Relaxed structures: HfO2

One point defect at a time was put into HfO2: O vacancy (4-fold site); O vacancy (3-fold site); Hf vacancy. The perfect cell has 24 atoms. Its lattice was held, and the atoms relaxed.

A neutral O vacancy (4-fold site) in HfO2 (P21/c), 24-atom cell, relaxed in PBE (VASP):
23
Lattice="4.2502 0 5.2441 -5.1406 5.1897 0.0061 -5.1406 -5.1897 0.0061" pbc="T T T"
O -7.472 1.316 0.127
O -2.347 1.388 0.117
O -5.642 -0.887 0.803
O -0.476 -0.891 0.798
Hf -9.047 0.225 1.111
Hf -3.929 0.231 1.09
Hf -1.685 -2.375 1.542
Hf -1.669 2.813 1.527
O -5.078 -3.464 1.828
O -5.123 1.698 1.84
O -3.268 -1.26 2.54
O -3.249 3.919 2.465
O -2.785 1.256 2.739
O -2.764 -3.937 2.755
O -0.917 -1.707 3.416
O -0.913 3.491 3.441
Hf -4.339 -2.82 3.731
Hf -4.35 2.362 3.717
Hf 3.033 -0.231 4.149
Hf -2.134 -0.238 4.152
O -5.548 0.887 4.463
O -0.41 0.892 4.465
O 1.443 -1.333 5.125
